Magnetic moments of Nd2MnAs2 (Cmcm)

The starting structure is that of Tm2NiAs2 (P63mc), with Tm replaced by Nd, and Ni replaced by Mn.

VASP relaxed the atoms and the lattice in PBE, with PBE PAW potentials (Mn_pv, As, Nd_3), a 520 eV cutoff, Gaussian smearing of 0.1 eV and 6×4×2 k-points along the computed cell's own vectors. The spins are collinear and spin–orbit coupling is left out, so no moment has an orbital part. An atom's moment is the part within a sphere round it, so the atoms' moments needn't add up to the cell's. In a test, such moments on V to Ni lay typically 0.2 to 0.4 μB from measured ordered moments. In a test, a search of spin orders like the one below ended with antiparallel spins for three in four known antiferromagnets, and with parallel ones for seven in eight ferromagnets.

Computing times, on virtual CPUs of a shared Intel Xeon server
Method | k-points | Work | Runs | Total CPU time
PBE (VASP) | 6×4×2 | 1 cell of 20 atoms, relaxed | 10 | 9.2 h
A total includes any relaxation, mostly from another method's geometry, and further runs for band edges, spin states, other properties or references, whose cells and meshes can differ.

A machine-learned potential finds that the relaxed structure, once disturbed, distorts and gains about 9 meV per atom or more. The relaxed crystal lies within 0.1 Å of the higher symmetry P63/mmc. In a test of crystals so near a higher symmetry, about one in twenty had stopped over 1 meV per atom short of its minimum. The 4f electrons of Nd are frozen in the core, as in Nd³⁺, so no computed moment includes theirs. By Hund's rules the free ion has 3.27 μB, from spin and orbit together, and a crystal's field can lower that. The PBE formation energy is against the pure elements, each relaxed by the same method, and has no fitted corrections. In a test on known compounds, such values lay typically 0.05 eV per atom from measured enthalpies, and over 0.18 in one case of ten. It doesn't show whether the crystal is stable against other compounds.

Net spin moment of the 20-atom cell, without the 4f electrons of Nd: PBE gives 0.00 μB
Formation energy: PBE gives −0.977 eV/atom
Volume: PBE gives 23.80 Å³ per atom

In PBE the state given has antiparallel spins that cancel, and no gap or one of under 0.1 eV. Its spins started with sizes of 4 μB on Mn. The cell was doubled to hold this order. The crystal was first relaxed from a start with parallel spins, and two other patterns of signs were then tried at that geometry. The lower lay 32 meV per atom of Mn below the first state, so it was relaxed in its turn and is the one given. The first had parallel spins, with a net moment of 15.01 μB for this cell. An order that wasn't tried may lie lower. The relaxation kept the symmetry of the atoms and their starting spins. Any distortions of under 0.02 Å were then averaged out. The crystal started in the space group P63mc and ended in Cmcm. That change may belong to this one state at 0 K, and need not be seen in a sample.

The crystal is orthorhombic (Cmcm). Its 20-atom cell in POSCAR format:
Nd2MnAs2
1.0
4.3004 0 0
0 7.4716 0
0 0 14.8151
Mn As Nd
4 8 8
Direct
0 0.0033 0.2467
0 0.9967 0.7467
0.5 0.5033 0.2467
0.5 0.4967 0.7467
0 0 0.9967
0 0 0.4967
0 0.3343 0.2467
0.5 0.1657 0.7467
0.5 0.5 0.9967
0.5 0.5 0.4967
0.5 0.8343 0.2467
0 0.6657 0.7467
0.5 0.1663 0.3864
0 0.3337 0.8864
0 0.3337 0.6071
0.5 0.1663 0.1071
0 0.6663 0.3864
0.5 0.8337 0.8864
0.5 0.8337 0.6071
0 0.6663 0.1071

Spin moments in μB, without the 4f electrons of Nd, in the same order of atoms:
PBE: 3.40 −3.40 −3.40 3.40 0.00 0.00 0.00 0.00 0.00 0.00 0.00 0.00 −0.02 −0.02 −0.02 −0.02 0.02 0.02 0.02 0.02